Relaxed structures: LiNiP2O7

Biaxial strain was applied to LiNiP2O7 in the (100) plane. Positive strain is tensile. Indices refer to the conventional cell of the ordered crystal (C2). The atoms and the rest of the lattice relaxed, so that the only stress is the imposed one.

LiNiP2O7 (C2), -1.6% biaxial strain in the (100) plane, spin-polarized, relaxed in r2SCAN:
{"group": "C2", "cell": {"a": 6.626, "b": 7.77, "c": 4.367, "beta": 105.88}, "sites": [["Li", "2a", 0, 0.4945, 0], ["Ni", "2a", 0, 0.121, 0], ["O", "2b", 0, 0.7067, 0.5], ["O", "4c", 0.1244, 0.2999, 0.2793], ["O", "4c", 0.1616, 0.9583, 0.2706], ["O", "4c", 0.2398, 0.6452, 0.181], ["P", "4c", 0.201, 0.7792, 0.4071]]}

LiNiP2O7 (C2), -1.6% biaxial strain in the (100) plane, spin-polarized, relaxed in PBEsol:
{"group": "C2", "cell": {"a": 6.548, "b": 7.811, "c": 4.343, "beta": 104.55}, "sites": [["Li", "2a", 0, 0.4949, 0], ["Ni", "2a", 0, 0.1221, 0], ["O", "2b", 0, 0.7032, 0.5], ["O", "4c", 0.123, 0.3017, 0.279], ["O", "4c", 0.1643, 0.9586, 0.2705], ["O", "4c", 0.2451, 0.6432, 0.1802], ["P", "4c", 0.2045, 0.7801, 0.4076]]}

LiNiP2O7 (C2), -0.8% biaxial strain in the (100) plane, spin-polarized, relaxed in r2SCAN:
{"group": "C2", "cell": {"a": 6.597, "b": 7.833, "c": 4.402, "beta": 106.22}, "sites": [["Li", "2a", 0, 0.4937, 0], ["Ni", "2a", 0, 0.1206, 0], ["O", "2b", 0, 0.7091, 0.5], ["O", "4c", 0.1234, 0.2992, 0.2794], ["O", "4c", 0.1634, 0.9574, 0.2694], ["O", "4c", 0.2395, 0.6458, 0.183], ["P", "4c", 0.2014, 0.7797, 0.4065]]}

LiNiP2O7 (C2), -0.8% biaxial strain in the (100) plane, spin-polarized, relaxed in PBEsol:
{"group": "C2", "cell": {"a": 6.507, "b": 7.874, "c": 4.378, "beta": 104.75}, "sites": [["Li", "2a", 0, 0.494, 0], ["Ni", "2a", 0, 0.1219, 0], ["O", "2b", 0, 0.7054, 0.5], ["O", "4c", 0.1219, 0.3011, 0.2793], ["O", "4c", 0.1663, 0.9577, 0.2691], ["O", "4c", 0.2453, 0.6437, 0.1822], ["P", "4c", 0.2054, 0.7806, 0.407]]}

LiNiP2O7 (C2), +0.8% biaxial strain in the (100) plane, spin-polarized, relaxed in r2SCAN:
{"group": "C2", "cell": {"a": 6.545, "b": 7.96, "c": 4.474, "beta": 106.86}, "sites": [["Li", "2a", 0, 0.4922, 0], ["Ni", "2a", 0, 0.1199, 0], ["O", "2b", 0, 0.7128, 0.5], ["O", "4c", 0.1214, 0.298, 0.2802], ["O", "4c", 0.1659, 0.9558, 0.2685], ["O", "4c", 0.2386, 0.6472, 0.1862], ["P", "4c", 0.2023, 0.7804, 0.4057]]}

LiNiP2O7 (C2), +0.8% biaxial strain in the (100) plane, spin-polarized, relaxed in PBEsol:
{"group": "C2", "cell": {"a": 6.398, "b": 8.001, "c": 4.449, "beta": 104.54}, "sites": [["Li", "2a", 0, 0.4925, 0], ["Ni", "2a", 0, 0.1228, 0], ["O", "2b", 0, 0.708, 0.5], ["O", "4c", 0.1203, 0.301, 0.2805], ["O", "4c", 0.1702, 0.9553, 0.2657], ["O", "4c", 0.2483, 0.6438, 0.1875], ["P", "4c", 0.2085, 0.7819, 0.4067]]}

LiNiP2O7 (C2), +1.6% biaxial strain in the (100) plane, spin-polarized, relaxed in r2SCAN:
{"group": "C2", "cell": {"a": 6.521, "b": 8.023, "c": 4.509, "beta": 107.14}, "sites": [["Li", "2a", 0, 0.4916, 0], ["Ni", "2a", 0, 0.1196, 0], ["O", "2b", 0, 0.7142, 0.5], ["O", "4c", 0.1206, 0.2974, 0.2807], ["O", "4c", 0.1667, 0.9549, 0.2687], ["O", "4c", 0.2381, 0.648, 0.1875], ["P", "4c", 0.2026, 0.7807, 0.4055]]}

LiNiP2O7 (C2), +1.6% biaxial strain in the (100) plane, spin-polarized, relaxed in PBEsol:
{"group": "C2", "cell": {"a": 6.337, "b": 8.065, "c": 4.485, "beta": 104.26}, "sites": [["Li", "2a", 0, 0.4917, 0], ["Ni", "2a", 0, 0.1238, 0], ["O", "2b", 0, 0.7092, 0.5], ["O", "4c", 0.1197, 0.3013, 0.2812], ["O", "4c", 0.1724, 0.9538, 0.2635], ["O", "4c", 0.2496, 0.1437, 0.8095], ["P", "4c", 0.2105, 0.7826, 0.4067]]}

LiNiP2O7 (C2), +1.6% biaxial strain in the (100) plane, other dimensions held, spin-polarized, relaxed in r2SCAN:
{"group": "C2", "cell": {"a": 6.577, "b": 8.023, "c": 4.509, "beta": 106.75}, "sites": [["Li", "2a", 0, 0.4921, 0], ["Ni", "2a", 0, 0.1193, 0], ["O", "2b", 0, 0.7149, 0.5], ["O", "4c", 0.1225, 0.2971, 0.2812], ["O", "4c", 0.1666, 0.9548, 0.2684], ["O", "4c", 0.2387, 0.648, 0.1888], ["P", "4c", 0.2024, 0.7807, 0.4065]]}

LiNiP2O7 (C2), +1.6% biaxial strain in the (100) plane, other dimensions held, spin-polarized, relaxed in PBEsol:
{"group": "C2", "cell": {"a": 6.464, "b": 8.065, "c": 4.484, "beta": 104.96}, "sites": [["Li", "2a", 0, 0.4919, 0], ["Ni", "2a", 0, 0.1218, 0], ["O", "2b", 0, 0.7108, 0.5], ["O", "4c", 0.121, 0.2993, 0.2813], ["O", "4c", 0.1702, 0.9547, 0.2664], ["O", "4c", 0.2462, 0.6455, 0.1883], ["P", "4c", 0.2074, 0.7819, 0.4067]]}
